Relaxed structures: Gd2O3

A uniaxial stress strained Gd2O3 along [11-20]. Positive strain is tensile. The atoms and the rest of the lattice relaxed, so that the only stress is the imposed one.

Gd2O3 (P-3m1), -1% uniaxial strain along [11-20], spin-polarized, relaxed in PBEsol (VASP):
{"group": "C2/m", "cell": {"a": 6.463, "b": 3.668, "c": 5.846, "beta": 90.54}, "sites": [["Gd", "4i", 0.1636, 0.5, 0.2474], ["O", "2a", 0, 0, 0], ["O", "4i", 0.1659, 0.5, 0.6453]]}

Gd2O3 (P-3m1), -2% uniaxial strain along [11-20], spin-polarized, relaxed in PBEsol (VASP):
{"group": "C2/m", "cell": {"a": 6.51, "b": 3.631, "c": 5.858, "beta": 91.09}, "sites": [["Gd", "4i", 0.1607, 0.5, 0.2476], ["O", "2a", 0, 0, 0], ["O", "4i", 0.1652, 0.5, 0.6451]]}

Gd2O3 (P-3m1), -3% uniaxial strain along [11-20], spin-polarized, relaxed in PBEsol (VASP):
{"group": "C2/m", "cell": {"a": 6.567, "b": 3.594, "c": 5.877, "beta": 91.73}, "sites": [["Gd", "4i", 0.1572, 0.5, 0.2481], ["O", "2a", 0, 0, 0], ["O", "4i", 0.1647, 0.5, 0.6448]]}

Gd2O3 (P-3m1), -3% uniaxial strain along [11-20], other dimensions held, spin-polarized, relaxed in PBEsol (VASP):
{"group": "C2/m", "cell": {"a": 6.418, "b": 3.594, "c": 5.835, "beta": 90.0}, "sites": [["Gd", "4i", 0.1635, 0.5, 0.754], ["O", "2a", 0, 0, 0], ["O", "4i", 0.1648, 0.5, 0.3558]]}
